Relaxed structures: Pb2SnS3

A uniaxial stress strained Pb2SnS3 along [001]. Positive strain is tensile. Indices refer to the conventional cell of the ordered crystal (Amm2). The atoms and the rest of the lattice relaxed, so that the only stress is the imposed one.

Pb2SnS3 (Amm2), relaxed in r2SCAN+rVV10 (VASP):
{"group": "Amm2", "cell": {"a": 12.567, "b": 4.113, "c": 11.69}, "sites": [["Pb", "2a", 0, 0, 0.1217], ["Pb", "2b", 0.5, 0, 0.8695], ["Pb", "4c", 0.3303, 0, 0.1236], ["S", "2a", 0, 0, 0.3562], ["S", "2b", 0.5, 0, 0.6411], ["S", "4c", 0.1652, 0, 0.6547], ["S", "4c", 0.3274, 0, 0.3561], ["Sn", "4c", 0.1644, 0, 0.8713]]}

Pb2SnS3 (Amm2), relaxed in rev-vdW-DF2 (VASP):
{"group": "Amm2", "cell": {"a": 12.657, "b": 4.121, "c": 11.664}, "sites": [["Pb", "2a", 0, 0, 0.1221], ["Pb", "2b", 0.5, 0, 0.8697], ["Pb", "4c", 0.3308, 0, 0.1239], ["S", "2a", 0, 0, 0.3587], ["S", "2b", 0.5, 0, 0.6383], ["S", "4c", 0.1653, 0, 0.6515], ["S", "4c", 0.328, 0, 0.3588], ["Sn", "4c", 0.1645, 0, 0.8715]]}

Pb2SnS3 (Amm2), -0.5% uniaxial strain along [001], relaxed in r2SCAN+rVV10 (VASP):
{"group": "Amm2", "cell": {"a": 12.58, "b": 4.113, "c": 11.631}, "sites": [["Pb", "2a", 0, 0, 0.1213], ["Pb", "2b", 0.5, 0, 0.8698], ["Pb", "4c", 0.3303, 0, 0.1233], ["S", "2a", 0, 0, 0.3569], ["S", "2b", 0.5, 0, 0.6405], ["S", "4c", 0.1652, 0, 0.6541], ["S", "4c", 0.3273, 0, 0.3568], ["Sn", "4c", 0.1644, 0, 0.8716]]}

Pb2SnS3 (Amm2), -0.5% uniaxial strain along [001], relaxed in rev-vdW-DF2 (VASP):
{"group": "Amm2", "cell": {"a": 12.67, "b": 4.121, "c": 11.605}, "sites": [["Pb", "2a", 0, 0, 0.1218], ["Pb", "2b", 0.5, 0, 0.87], ["Pb", "4c", 0.3307, 0, 0.1235], ["S", "2a", 0, 0, 0.3595], ["S", "2b", 0.5, 0, 0.6377], ["S", "4c", 0.1653, 0, 0.6508], ["S", "4c", 0.328, 0, 0.3594], ["Sn", "4c", 0.1645, 0, 0.8717]]}

Pb2SnS3 (Amm2), -1% uniaxial strain along [001], relaxed in r2SCAN+rVV10 (VASP):
{"group": "Amm2", "cell": {"a": 12.592, "b": 4.113, "c": 11.572}, "sites": [["Pb", "2a", 0, 0, 0.1209], ["Pb", "2b", 0.5, 0, 0.8701], ["Pb", "4c", 0.3303, 0, 0.123], ["S", "2a", 0, 0, 0.3577], ["S", "2b", 0.5, 0, 0.6399], ["S", "4c", 0.1652, 0, 0.6534], ["S", "4c", 0.3273, 0, 0.3575], ["Sn", "4c", 0.1644, 0, 0.8718]]}

Pb2SnS3 (Amm2), -1% uniaxial strain along [001], relaxed in rev-vdW-DF2 (VASP):
{"group": "Amm2", "cell": {"a": 12.684, "b": 4.12, "c": 11.547}, "sites": [["Pb", "2a", 0, 0, 0.1215], ["Pb", "2b", 0.5, 0, 0.8703], ["Pb", "4c", 0.3307, 0, 0.1232], ["S", "2a", 0, 0, 0.3602], ["S", "2b", 0.5, 0, 0.6371], ["S", "4c", 0.1653, 0, 0.6502], ["S", "4c", 0.3279, 0, 0.3601], ["Sn", "4c", 0.1645, 0, 0.872]]}

Pb2SnS3 (Amm2), -1.5% uniaxial strain along [001], relaxed in r2SCAN+rVV10 (VASP):
{"group": "Amm2", "cell": {"a": 12.604, "b": 4.114, "c": 11.514}, "sites": [["Pb", "2a", 0, 0, 0.1206], ["Pb", "2b", 0.5, 0, 0.8704], ["Pb", "4c", 0.3302, 0, 0.1227], ["S", "2a", 0, 0, 0.3584], ["S", "2b", 0.5, 0, 0.6393], ["S", "4c", 0.1652, 0, 0.6528], ["S", "4c", 0.3273, 0, 0.3582], ["Sn", "4c", 0.1644, 0, 0.872]]}

Pb2SnS3 (Amm2), -1.5% uniaxial strain along [001], relaxed in rev-vdW-DF2 (VASP):
{"group": "Amm2", "cell": {"a": 12.699, "b": 4.12, "c": 11.489}, "sites": [["Pb", "2a", 0, 0, 0.1212], ["Pb", "2b", 0.5, 0, 0.8706], ["Pb", "4c", 0.3307, 0, 0.1229], ["S", "2a", 0, 0, 0.3609], ["S", "2b", 0.5, 0, 0.6365], ["S", "4c", 0.1653, 0, 0.6495], ["S", "4c", 0.3279, 0, 0.3608], ["Sn", "4c", 0.1645, 0, 0.8722]]}

Pb2SnS3 (Amm2), -1.5% uniaxial strain along [001], other dimensions held, relaxed in r2SCAN+rVV10 (VASP):
{"group": "Amm2", "cell": {"a": 12.567, "b": 4.113, "c": 11.514}, "sites": [["Pb", "2a", 0, 0, 0.1204], ["Pb", "2b", 0.5, 0, 0.8705], ["Pb", "4c", 0.3302, 0, 0.1225], ["S", "2a", 0, 0, 0.3583], ["S", "2b", 0.5, 0, 0.6394], ["S", "4c", 0.1652, 0, 0.653], ["S", "4c", 0.3272, 0, 0.3581], ["Sn", "4c", 0.1644, 0, 0.8721]]}

Pb2SnS3 (Amm2), -1.5% uniaxial strain along [001], other dimensions held, relaxed in rev-vdW-DF2 (VASP):
{"group": "Amm2", "cell": {"a": 12.657, "b": 4.121, "c": 11.489}, "sites": [["Pb", "2a", 0, 0, 0.121], ["Pb", "2b", 0.5, 0, 0.8707], ["Pb", "4c", 0.3307, 0, 0.1227], ["S", "2a", 0, 0, 0.3608], ["S", "2b", 0.5, 0, 0.6366], ["S", "4c", 0.1653, 0, 0.6497], ["S", "4c", 0.3279, 0, 0.3607], ["Sn", "4c", 0.1645, 0, 0.8723]]}
